Relaxed structures: Cd3ZnS3Te

In Cd3ZnS3Te, one Cd atom in 12 (site 2 of 6) was replaced by Ag, In or Sb. All runs used one cell of 32 atoms, in which the atoms and the lattice relaxed.

Cd3ZnS3Te (started in P1), relaxed in HSE06:
{"group": "Cm", "cell": {"a": 18.303, "b": 4.206, "c": 13.877, "beta": 128.44}, "sites": [["Cd", "2a", 0.106, 0.5, 0.8514], ["Cd", "2a", 0.1277, 0, 0.3806], ["Cd", "2a", 0.2341, 0.5, 0.2414], ["Cd", "2a", 0.2518, 0, 0.7593], ["Cd", "2a", 0.3711, 0.5, 0.6355], ["Cd", "2a", 0.3967, 0, 0.1319], ["S", "2a", 0.0256, 0, 0.8506], ["S", "2a", 0.04, 0.5, 0.3575], ["S", "2a", 0.1392, 0, 0.2055], ["S", "2a", 0.1522, 0.5, 0.7109], ["S", "2a", 0.2792, 0, 0.5992], ["S", "2a", 0.4194, 0, 0.9678], ["Te", "2a", 0.2799, 0.5, 0.084], ["Te", "2a", 0.4136, 0.5, 0.4729], ["Zn", "2a", 0.014, 0.5, 0.5037], ["Zn", "2a", 0.4996, 0.5, 0.9979]]}

Cd3ZnS3Te (started in P1), relaxed in r2SCAN0:
{"group": "Cm", "cell": {"a": 18.193, "b": 4.186, "c": 13.808, "beta": 128.41}, "sites": [["Cd", "2a", 0.1055, 0.5, 0.8508], ["Cd", "2a", 0.128, 0, 0.3808], ["Cd", "2a", 0.2339, 0.5, 0.241], ["Cd", "2a", 0.2519, 0, 0.7601], ["Cd", "2a", 0.371, 0.5, 0.6356], ["Cd", "2a", 0.3973, 0, 0.1322], ["S", "2a", 0.0256, 0, 0.8509], ["S", "2a", 0.0402, 0.5, 0.358], ["S", "2a", 0.1387, 0, 0.2051], ["S", "2a", 0.152, 0.5, 0.7105], ["S", "2a", 0.2792, 0, 0.5996], ["S", "2a", 0.4198, 0, 0.9677], ["Te", "2a", 0.28, 0.5, 0.0835], ["Te", "2a", 0.4135, 0.5, 0.4729], ["Zn", "2a", 0.0138, 0.5, 0.5036], ["Zn", "2a", 0.4995, 0.5, 0.9977]]}

Ag substituting for Cd (site 2 of 6) in Cd3ZnS3Te (P1), 1 in 12, relaxed in r2SCAN:
32
Lattice="-0.0004 -8.1561 -0.0001 -9.2918 -2.0394 -0.0521 -0.5512 -2.0392 -10.8634" pbc="T T T"
Te -5.357 -10.272 -9.98
Te -5.363 -6.04 -9.97
Cd -3.607 -8.154 -9.448
Ag -3.5 -4.079 -9.428
S -9.086 -8.158 -8.697
S -9.085 -4.078 -8.702
Cd -7.599 -10.194 -8.322
Cd -7.603 -6.12 -8.311
S -2.964 -8.156 -6.996
S -2.984 -4.081 -6.969
Cd -1.503 -6.09 -6.736
Cd -1.504 -2.068 -6.747
Te -6.313 -10.201 -5.775
Te -6.316 -6.112 -5.766
Zn -4.659 -8.156 -5.413
Zn -4.631 -4.079 -5.383
S -0.617 -6.122 -4.359
S -0.616 -2.035 -4.375
Cd -8.48 -10.199 -3.983
Cd -8.492 -6.114 -3.98
S -3.955 -8.159 -3.185
S -3.969 -4.075 -3.146
Cd -2.494 -6.115 -2.62
Cd -2.476 -2.041 -2.606
Cd -5.999 -8.152 -1.642
S -7.533 -6.128 -1.646
Cd -6.028 -4.083 -1.62
S -7.53 -2.029 -1.649
S -1.229 -6.117 -0.361
S -1.209 -2.038 -0.39
Zn -0.015 -4.05 -0.032
Zn -0.01 -0.027 -0.037

Ag substituting for Cd (site 2 of 6) in Cd3ZnS3Te (P1), 1 in 12, relaxed in PBEsol:
32
Lattice="-0.0004 -8.0742 -0.0006 -9.2143 -2.019 -0.0532 -0.5483 -2.0195 -10.7625" pbc="T T T"
Te -5.312 -10.195 -9.886
Te -5.318 -5.954 -9.877
Cd -3.602 -8.073 -9.369
Ag -3.455 -4.039 -9.337
S -9.003 -8.077 -8.615
S -9.008 -4.037 -8.618
Cd -7.532 -10.094 -8.243
Cd -7.538 -6.058 -8.234
S -2.94 -8.073 -6.944
S -2.956 -4.041 -6.925
Cd -1.485 -6.033 -6.677
Cd -1.489 -2.044 -6.684
Te -6.262 -10.1 -5.725
Te -6.267 -6.049 -5.717
Zn -4.619 -8.074 -5.366
Zn -4.591 -4.039 -5.34
S -0.613 -6.06 -4.319
S -0.613 -2.015 -4.332
Cd -8.407 -10.097 -3.95
Cd -8.417 -6.053 -3.945
S -3.925 -8.077 -3.151
S -3.938 -4.034 -3.115
Cd -2.474 -6.053 -2.598
Cd -2.459 -2.021 -2.584
Cd -5.949 -8.072 -1.623
S -7.469 -6.066 -1.63
Cd -5.976 -4.041 -1.603
S -7.469 -2.009 -1.636
S -1.23 -6.055 -0.356
S -1.214 -2.018 -0.378
Zn -0.019 -4.014 -0.028
Zn -0.016 -0.022 -0.032

Ag substituting for Cd (site 2 of 6) in Cd3ZnS3Te (P1), 1 in 12, relaxed in HSE06:
32
Lattice="-0.0004 -8.1995 0.0007 -9.2992 -2.0502 -0.0437 -0.5419 -2.0491 -10.888" pbc="T T T"
Te -5.376 -10.316 -9.993
Te -5.381 -6.08 -9.983
Cd -3.588 -8.197 -9.463
Ag -3.524 -4.099 -9.454
S -9.07 -8.2 -8.695
S -9.074 -4.099 -8.701
Cd -7.608 -10.25 -8.297
Cd -7.61 -6.149 -8.287
S -2.948 -8.198 -7.016
S -2.968 -4.102 -6.993
Cd -1.504 -2.079 -6.757
Cd -1.501 -6.121 -6.746
Te -6.31 -10.256 -5.777
Te -6.313 -6.143 -5.768
Zn -4.676 -8.2 -5.426
Zn -4.644 -4.1 -5.401
S -0.606 -6.152 -4.366
S -0.603 -2.047 -4.384
Cd -8.484 -10.252 -3.998
Cd -8.49 -6.147 -3.991
S -3.948 -8.203 -3.177
S -3.959 -4.096 -3.143
Cd -2.493 -6.148 -2.639
Cd -2.472 -2.052 -2.625
Cd -6.004 -8.199 -1.653
S -7.521 -6.158 -1.653
S -7.523 -2.042 -1.66
Cd -6.026 -4.1 -1.635
S -1.24 -6.149 -0.362
S -1.222 -2.05 -0.391
Zn -0.008 -4.069 -0.03
Zn -0.007 -0.03 -0.035

In substituting for Cd (site 2 of 6) in Cd3ZnS3Te (P1), 1 in 12, relaxed in r2SCAN:
32
Lattice="-0.0099 -8.3962 -0.0007 -9.1473 -2.1098 0.0072 -0.4751 -2.1006 -10.9303" pbc="T T T"
Te -5.238 -10.498 -10.004
Te -5.251 -6.324 -9.99
Cd -3.462 -8.408 -9.474
In -3.429 -4.223 -9.468
S -8.909 -8.409 -8.697
S -8.887 -4.21 -8.71
Cd -7.471 -10.508 -8.28
Cd -7.475 -6.314 -8.268
S -2.869 -8.397 -7.006
S -2.872 -4.191 -6.914
Cd -1.443 -6.304 -6.755
Cd -1.425 -2.091 -6.774
Te -6.172 -10.492 -5.76
Te -6.17 -6.298 -5.754
Zn -4.604 -8.396 -5.428
Zn -4.623 -4.199 -5.357
S -0.576 -6.299 -4.373
S -0.54 -2.093 -4.405
Cd -8.339 -10.499 -3.968
Cd -8.344 -6.316 -3.969
S -3.866 -8.396 -3.186
S -3.878 -4.2 -3.128
Cd -2.443 -2.102 -2.696
Cd -2.46 -6.3 -2.635
Cd -5.91 -8.409 -1.651
S -7.395 -6.321 -1.615
Cd -5.944 -4.212 -1.622
S -7.379 -2.097 -1.614
S -1.197 -6.297 -0.362
S -1.145 -2.091 -0.44
Zn -9.133 -10.487 -0.042
Zn -9.131 -6.323 -0.035

In substituting for Cd (site 2 of 6) in Cd3ZnS3Te (P1), 1 in 12, relaxed in PBEsol:
32
Lattice="-0.01 -8.325 0.0007 -9.082 -2.0921 0.0049 -0.4748 -2.081 -10.8155" pbc="T T T"
Te -5.223 -10.369 -9.895
Te -5.231 -6.302 -9.887
Cd -3.418 -8.334 -9.371
In -3.463 -4.18 -9.396
S -8.84 -8.338 -8.598
S -8.815 -4.173 -8.61
Cd -7.426 -10.418 -8.176
Cd -7.428 -6.261 -8.172
S -2.842 -8.328 -6.93
S -2.848 -4.157 -6.881
Cd -1.431 -6.251 -6.688
Cd -1.412 -2.076 -6.704
Te -6.127 -10.404 -5.694
Te -6.123 -6.245 -5.694
Zn -4.57 -8.326 -5.368
Zn -4.583 -4.164 -5.318
S -0.542 -2.076 -4.352
S -0.571 -6.244 -4.328
Cd -8.283 -10.41 -3.927
Cd -8.284 -6.26 -3.932
S -3.838 -8.326 -3.142
S -3.842 -4.163 -3.101
Cd -2.427 -2.083 -2.658
Cd -2.443 -6.247 -2.611
Cd -5.874 -8.338 -1.638
S -7.337 -6.263 -1.603
Cd -5.895 -4.176 -1.618
S -7.323 -2.084 -1.597
S -1.184 -6.242 -0.361
S -1.144 -2.072 -0.414
Zn -9.069 -10.395 -0.035
Zn -9.064 -6.269 -0.03

In substituting for Cd (site 2 of 6) in Cd3ZnS3Te (P1), 1 in 12, relaxed in HSE06:
32
Lattice="0.0003 -8.4207 0.0017 -9.1907 -2.1048 -0.0031 -0.4879 -2.103 -10.9328" pbc="T T T"
Te -5.276 -10.502 -10.006
Te -5.284 -6.347 -9.991
Cd -3.485 -8.423 -9.482
In -3.503 -4.216 -9.492
S -8.937 -8.418 -8.691
S -8.915 -4.207 -8.704
Cd -7.503 -10.518 -8.275
Cd -7.512 -6.317 -8.267
S -2.871 -8.422 -7.02
S -2.883 -4.206 -6.961
Cd -1.452 -6.321 -6.76
Cd -1.44 -2.096 -6.782
Te -6.198 -10.522 -5.762
Te -6.201 -6.315 -5.759
Zn -4.62 -8.418 -5.429
Zn -4.64 -4.208 -5.371
S -0.571 -6.318 -4.378
S -0.546 -2.1 -4.41
Cd -8.377 -10.518 -3.98
Cd -8.388 -6.319 -3.983
S -3.875 -8.418 -3.173
S -3.885 -4.209 -3.126
Cd -2.452 -2.102 -2.701
Cd -2.463 -6.315 -2.647
Cd -5.937 -8.416 -1.652
S -7.42 -6.321 -1.636
Cd -5.962 -4.21 -1.624
S -7.406 -2.096 -1.633
S -1.206 -6.318 -0.361
S -1.179 -2.102 -0.413
Zn -9.164 -10.508 -0.042
Zn -9.167 -6.332 -0.037

Sb substituting for Cd (site 2 of 6) in Cd3ZnS3Te (P1), 1 in 12, spin-polarized, relaxed in r2SCAN:
32
Lattice="0.0676 -8.3369 0.0157 -9.1064 -2.0113 0.0431 -0.4164 -2.0608 -11.0075" pbc="T T T"
Te -5.063 -10.553 -10.037
Te -5.082 -6.167 -9.98
Cd -3.413 -8.391 -9.545
Sb -2.892 -4.42 -9.397
S -8.881 -4.085 -8.774
S -8.745 -8.22 -8.731
Cd -7.306 -10.327 -8.391
Cd -7.368 -6.089 -8.282
S -2.787 -8.3 -7.062
Cd -1.341 -6.227 -6.799
Cd -1.434 -2.05 -6.828
S -2.849 -4.16 -6.699
Te -6.091 -10.365 -5.799
Te -6.137 -6.216 -5.751
Zn -4.516 -8.286 -5.475
Zn -4.657 -4.115 -5.263
S -0.505 -2.049 -4.474
S -0.518 -6.234 -4.381
Cd -8.2 -10.299 -3.956
Cd -8.267 -6.149 -3.916
S -3.808 -8.271 -3.223
S -3.878 -4.128 -3.06
Cd -2.451 -2.018 -2.824
Cd -2.391 -6.202 -2.643
Cd -5.762 -8.216 -1.561
S -7.28 -6.167 -1.572
S -7.35 -1.948 -1.611
Cd -5.904 -4.018 -1.526
S -1.054 -2.099 -0.669
S -1.168 -6.247 -0.353
Zn 0.056 -8.321 -0.093
Zn -9.045 -6.196 -0.011

Sb substituting for Cd (site 2 of 6) in Cd3ZnS3Te (P1), 1 in 12, spin-polarized, relaxed in PBEsol (doubtful):
32
Lattice="0.0438 -8.2869 -0.0205 -8.9594 -2.0237 0.0891 -0.3487 -2.0968 -10.9575" pbc="T T T"
Te -4.895 -10.584 -9.878
Te -4.92 -6.188 -9.902
Cd -3.274 -8.387 -9.493
Sb -2.763 -4.342 -9.391
S -8.645 -8.203 -8.699
S -8.715 -4.123 -8.699
Cd -7.235 -10.304 -8.33
Cd -7.226 -6.125 -8.247
S -2.707 -8.275 -7.022
Cd -1.344 -6.17 -6.786
Cd -1.356 -2.073 -6.78
S -2.832 -4.118 -6.711
Te -6.023 -10.309 -5.768
Te -6.03 -6.213 -5.729
Zn -4.432 -8.265 -5.453
Zn -4.6 -4.106 -5.239
S -0.512 -6.204 -4.392
S -0.449 -2.076 -4.445
Cd -8.08 -10.275 -3.91
Cd -8.083 -6.184 -3.854
S -3.749 -8.251 -3.206
S -3.814 -4.132 -3.059
Cd -2.403 -2.045 -2.847
Cd -2.356 -6.19 -2.66
S -7.197 -1.989 -1.551
Cd -5.618 -8.262 -1.498
S -7.111 -6.209 -1.525
Cd -5.78 -4.06 -1.487
S -1.019 -2.091 -0.718
S -1.171 -6.216 -0.384
Zn 0.034 -8.273 -0.143
Zn -8.911 -6.192 -0.03

Sb substituting for Cd (site 2 of 6) in Cd3ZnS3Te (P1), 1 in 12, spin-polarized, relaxed in HSE06:
32
Lattice="0.0649 -8.355 0.0176 -9.1256 -2.0188 0.038 -0.4247 -2.063 -11.0389" pbc="T T T"
Te -5.097 -10.567 -10.063
Te -5.098 -6.156 -10.009
Cd -3.455 -8.398 -9.578
Sb -2.911 -4.42 -9.435
S -8.892 -4.097 -8.788
S -8.768 -8.237 -8.747
Cd -7.327 -10.35 -8.408
Cd -7.387 -6.109 -8.305
S -2.795 -8.319 -7.097
Cd -1.357 -6.244 -6.812
Cd -1.442 -2.053 -6.844
S -2.848 -4.169 -6.738
Te -6.117 -10.39 -5.816
Te -6.158 -6.23 -5.775
Zn -4.53 -8.307 -5.488
Zn -4.661 -4.126 -5.285
S -0.511 -2.054 -4.486
S -0.518 -6.249 -4.395
Cd -8.224 -10.328 -3.97
Cd -8.288 -6.166 -3.94
S -3.819 -8.292 -3.219
S -3.878 -4.14 -3.066
Cd -2.456 -2.025 -2.833
Cd -2.394 -6.223 -2.658
Cd -5.784 -8.237 -1.559
S -7.295 -6.179 -1.596
S -7.356 -1.963 -1.631
Cd -5.908 -4.037 -1.532
S -1.074 -2.101 -0.666
S -1.19 -6.26 -0.35
Zn 0.057 -8.335 -0.087
Zn -9.067 -6.214 -0.014

Sb substituting for Cd (site 2 of 6) in Cd3ZnS3Te (P1), 1 in 12, spin-polarized, relaxed in r2SCAN0:
32
Lattice="0.0725 -8.3107 0.0173 -9.0721 -1.9993 0.0444 -0.4124 -2.0519 -10.9917" pbc="T T T"
Te -5.063 -10.485 -10.021
Te -5.039 -6.107 -9.956
Cd -3.409 -8.349 -9.532
Sb -2.869 -4.372 -9.395
S -8.843 -4.073 -8.752
S -8.707 -8.182 -8.707
Cd -7.285 -10.289 -8.362
Cd -7.328 -6.064 -8.267
S -2.763 -8.272 -7.061
Cd -1.326 -6.207 -6.773
Cd -1.433 -2.05 -6.817
S -2.834 -4.156 -6.696
Te -6.069 -10.334 -5.788
Te -6.122 -6.2 -5.743
Zn -4.492 -8.259 -5.469
Zn -4.636 -4.108 -5.256
S -0.505 -2.043 -4.471
S -0.507 -6.218 -4.365
Cd -8.162 -10.267 -3.946
Cd -8.236 -6.121 -3.91
S -3.786 -8.247 -3.212
S -3.857 -4.119 -3.05
Cd -2.443 -2.015 -2.827
Cd -2.377 -6.185 -2.636
Cd -5.74 -8.184 -1.566
S -7.241 -6.137 -1.579
S -7.313 -1.943 -1.614
Cd -5.865 -4.001 -1.512
S -1.062 -2.099 -0.675
S -1.169 -6.229 -0.349
Zn 0.063 -8.298 -0.093
Zn -9.002 -6.175 -0.012
